Tetragonal Ca4Ag3AuPb8 from first principles

This crystal was derived from CaAgBi2 (P4/nmm) by replacing Bi by Pb, then replacing 25% of the Ag by Au in an ordered pattern.

Our DFT code relaxed the cell in r2SCAN, with our DFT code's soft PAW datasets, plane waves to 500 eV, Gaussian smearing of 0.1 eV. That geometry also served for the hybrid HSE06 (our DFT code). A copy was also relaxed with PBEsol (our DFT code) and the machine-learned potential PET-OMat-S.

Computing times, on virtual CPUs of a shared AMD EPYC server
Method | k-points | One run
r2SCAN (our DFT code) | 5×5×5 | 78 s on 2 CPUs
r2SCAN (VASP) | 5×5×5 | not given
PBEsol (our DFT code) | 5×5×5 | 91 s on 1 CPU
r2SCAN+SOC (our DFT code) | 5×5×5 | 1.7 min on 6 CPUs
HISS (our DFT code) | 5×5×5 | 67 s on 16 CPUs
HSE06 (our DFT code) | 5×5×5 | 62 s on 16 CPUs
PET-OMat-S | n/a | under 1 s on 1 CPU
One run is the wall time to compute the 16-atom cell from scratch, at fixed geometry with those k-points, plus any analysis of its bands, orbitals and charges, which differs between methods.

HSE06 tends to make a metal's bands too wide and its moments too large, so a GGA is often nearer to measurement. The density of states is a broadened average over interpolated bands, and can be 20% or more from the value at the Fermi level itself.

data_Ca4Ag3AuPb8
_symmetry_space_group_name_H-M 'I-42m'
_symmetry_Int_Tables_number 121
_cell_length_a 6.636
_cell_length_b 6.636
_cell_length_c 19.275
_cell_angle_alpha 90
_cell_angle_beta 90
_cell_angle_gamma 90
loop_
_atom_site_label
_atom_site_fract_x
_atom_site_fract_y
_atom_site_fract_z
Ca1 0.2566 0.2566 0.3876
Au1 0 0 0
Ag1 0 0 0.5
Ag2 0 0.5 0
Pb1 0 0 0.2531
Pb2 0 0.5 0.25
Pb3 0.2531 0.2531 0.0966

At 0 K, PBEsol finds no imaginary vibration at the zone centre.

Property | Method and value
Formation energy (eV/atom) | r2SCAN gives −0.361, PBEsol gives −0.330, PET-OMat-S gives −0.316
Volume per atom (Å³) | r2SCAN gives 26.53, PBEsol gives 25.63, PET-OMat-S gives 27.23
Bulk modulus (GPa) | PET-OMat-S gives 39
Density of states within 0.4 eV of E_F (states/eV per atom) | r2SCAN gives 0.44, HSE06 gives 0.39, PBEsol gives 0.47

It has no band gap in r2SCAN. It has none in HISS or HSE06 either.